Relaxed structures: ZrTi2PtSi4

Biaxial strain was applied to ZrTi2PtSi4 in the (001) plane. Positive strain is tensile. Indices refer to the conventional cell of the ordered crystal (Pm). The atoms and the rest of the lattice relaxed, so that the only stress is the imposed one.

ZrTi2PtSi4 (Pm), relaxed in r2SCAN (VASP):
{"group": "Pm", "cell": {"a": 4.904, "b": 3.694, "c": 7.096, "beta": 90.36}, "sites": [["Pt", "1b", 0.1235, 0.5, 0.8994], ["Si", "1a", 0.1389, 0, 0.5229], ["Si", "1a", 0.3561, 0, 0.0425], ["Si", "1b", 0.6453, 0.5, 0.9566], ["Si", "1b", 0.8574, 0.5, 0.4327], ["Ti", "1a", 0.8619, 0, 0.1751], ["Ti", "1b", 0.3797, 0.5, 0.2963], ["Zr", "1a", 0.6372, 0, 0.6745]]}

ZrTi2PtSi4 (Pm), -0.8% biaxial strain in the (001) plane, relaxed in r2SCAN (VASP):
{"group": "Pm", "cell": {"a": 4.867, "b": 3.663, "c": 7.17, "beta": 90.21}, "sites": [["Pt", "1b", 0.1253, 0.5, 0.8987], ["Si", "1a", 0.1394, 0, 0.5212], ["Si", "1a", 0.3566, 0, 0.0433], ["Si", "1b", 0.6465, 0.5, 0.957], ["Si", "1b", 0.8552, 0.5, 0.433], ["Ti", "1a", 0.8625, 0, 0.1763], ["Ti", "1b", 0.3784, 0.5, 0.295], ["Zr", "1a", 0.6362, 0, 0.6755]]}

ZrTi2PtSi4 (Pm), -0.8% biaxial strain in the (001) plane, relaxed in PBEsol (VASP):
{"group": "Pm", "cell": {"a": 4.903, "b": 3.678, "c": 6.819, "beta": 90.77}, "sites": [["Pt", "1b", 0.1265, 0.5, 0.8717], ["Si", "1a", 0.141, 0, 0.5394], ["Si", "1a", 0.3479, 0, 0.043], ["Si", "1b", 0.6475, 0.5, 0.9587], ["Si", "1b", 0.8598, 0.5, 0.4336], ["Ti", "1a", 0.8598, 0, 0.1762], ["Ti", "1b", 0.3792, 0.5, 0.3033], ["Zr", "1a", 0.6383, 0, 0.674]]}

ZrTi2PtSi4 (Pm), +0.8% biaxial strain in the (001) plane, relaxed in r2SCAN (VASP):
{"group": "Pm", "cell": {"a": 4.945, "b": 3.722, "c": 7.019, "beta": 90.56}, "sites": [["Pt", "1b", 0.1218, 0.5, 0.8998], ["Si", "1a", 0.1389, 0, 0.5248], ["Si", "1a", 0.355, 0, 0.0419], ["Si", "1b", 0.6439, 0.5, 0.9562], ["Si", "1b", 0.8597, 0.5, 0.4323], ["Ti", "1a", 0.8609, 0, 0.1738], ["Ti", "1b", 0.381, 0.5, 0.2978], ["Zr", "1a", 0.6387, 0, 0.6734]]}

ZrTi2PtSi4 (Pm), +0.8% biaxial strain in the (001) plane, relaxed in PBEsol (VASP):
{"group": "Pm", "cell": {"a": 4.982, "b": 3.738, "c": 6.609, "beta": 91.42}, "sites": [["Pt", "1b", 0.1249, 0.5, 0.8593], ["Si", "1a", 0.1415, 0, 0.5462], ["Si", "1a", 0.3453, 0, 0.0423], ["Si", "1b", 0.6464, 0.5, 0.9597], ["Si", "1b", 0.8625, 0.5, 0.4346], ["Ti", "1a", 0.86, 0, 0.175], ["Ti", "1b", 0.3792, 0.5, 0.3093], ["Zr", "1a", 0.6401, 0, 0.6737]]}

ZrTi2PtSi4 (Pm), +1.6% biaxial strain in the (001) plane, relaxed in r2SCAN (VASP):
{"group": "Pm", "cell": {"a": 4.984, "b": 3.752, "c": 6.941, "beta": 90.77}, "sites": [["Pt", "1b", 0.1203, 0.5, 0.8992], ["Si", "1a", 0.1391, 0, 0.5271], ["Si", "1a", 0.3537, 0, 0.0412], ["Si", "1b", 0.6429, 0.5, 0.956], ["Si", "1b", 0.862, 0.5, 0.4321], ["Ti", "1a", 0.8598, 0, 0.1726], ["Ti", "1b", 0.3821, 0.5, 0.2994], ["Zr", "1a", 0.6402, 0, 0.6724]]}

ZrTi2PtSi4 (Pm), +1.6% biaxial strain in the (001) plane, relaxed in PBEsol (VASP):
{"group": "Pm", "cell": {"a": 5.022, "b": 3.767, "c": 6.522, "beta": 91.75}, "sites": [["Pt", "1b", 0.1239, 0.5, 0.8546], ["Si", "1a", 0.1417, 0, 0.5483], ["Si", "1a", 0.3446, 0, 0.0421], ["Si", "1b", 0.6459, 0.5, 0.9601], ["Si", "1b", 0.8635, 0.5, 0.4351], ["Ti", "1a", 0.8606, 0, 0.1739], ["Ti", "1b", 0.3788, 0.5, 0.3122], ["Zr", "1a", 0.6409, 0, 0.6736]]}

ZrTi2PtSi4 (Pm), +1.6% biaxial strain in the (001) plane, other dimensions held, relaxed in r2SCAN (VASP):
{"group": "Pm", "cell": {"a": 4.985, "b": 3.752, "c": 7.093, "beta": 90.32}, "sites": [["Pt", "1b", 0.1215, 0.5, 0.9088], ["Si", "1a", 0.1381, 0, 0.5213], ["Si", "1a", 0.3571, 0, 0.0418], ["Si", "1b", 0.6443, 0.5, 0.955], ["Si", "1b", 0.8589, 0.5, 0.4314], ["Ti", "1a", 0.8603, 0, 0.1728], ["Ti", "1b", 0.3815, 0.5, 0.2964], ["Zr", "1a", 0.6382, 0, 0.6726]]}

ZrTi2PtSi4 (Pm), +1.6% biaxial strain in the (001) plane, other dimensions held, relaxed in PBEsol (VASP):
{"group": "Pm", "cell": {"a": 5.022, "b": 3.767, "c": 6.704, "beta": 91.12}, "sites": [["Pt", "1b", 0.1251, 0.5, 0.8718], ["Si", "1a", 0.1404, 0, 0.5444], ["Si", "1a", 0.3462, 0, 0.0418], ["Si", "1b", 0.6467, 0.5, 0.9578], ["Si", "1b", 0.8627, 0.5, 0.4327], ["Ti", "1a", 0.8582, 0, 0.173], ["Ti", "1b", 0.3804, 0.5, 0.3063], ["Zr", "1a", 0.6403, 0, 0.6722]]}
